Relaxed structures: FeSi

Biaxial strain was applied to FeSi in the (111) plane. Positive strain is tensile. The atoms and the rest of the lattice relaxed, so that the only stress is the imposed one.

FeSi (P213), -1% biaxial strain in the (111) plane, relaxed in PBEsol (GPAW):
{"group": "R3", "cell": {"a": 6.192, "c": 7.706}, "sites": [["Fe", "3a", 0, 0, 0.3627], ["Fe", "9b", 0.0923, 0.684, 0.5462], ["Si", "3a", 0, 0, 0.6585], ["Si", "9b", 0.0449, 0.272, 0.1134]]}

FeSi (P213), +1% biaxial strain in the (111) plane, relaxed in PBEsol (GPAW):
{"group": "R3", "cell": {"a": 6.317, "c": 7.618}, "sites": [["Fe", "3a", 0, 0, 0.3627], ["Fe", "9b", 0.0907, 0.6819, 0.5454], ["Si", "3a", 0, 0, 0.6595], ["Si", "9b", 0.0457, 0.2733, 0.1139]]}

FeSi (P213), +2% biaxial strain in the (111) plane, relaxed in PBEsol (GPAW):
{"group": "R3", "cell": {"a": 6.38, "c": 7.577}, "sites": [["Fe", "3a", 0, 0, 0.3626], ["Fe", "9b", 0.09, 0.6809, 0.545], ["Si", "3a", 0, 0, 0.66], ["Si", "9b", 0.0461, 0.2739, 0.1142]]}

FeSi (P213), +2% biaxial strain in the (111) plane, other dimensions held, relaxed in PBEsol (GPAW):
{"group": "R3", "cell": {"a": 6.38, "c": 7.66}, "sites": [["Fe", "3a", 0, 0, 0.3637], ["Fe", "9b", 0.0898, 0.6802, 0.5449], ["Si", "3a", 0, 0, 0.6601], ["Si", "9b", 0.0464, 0.2737, 0.1138]]}
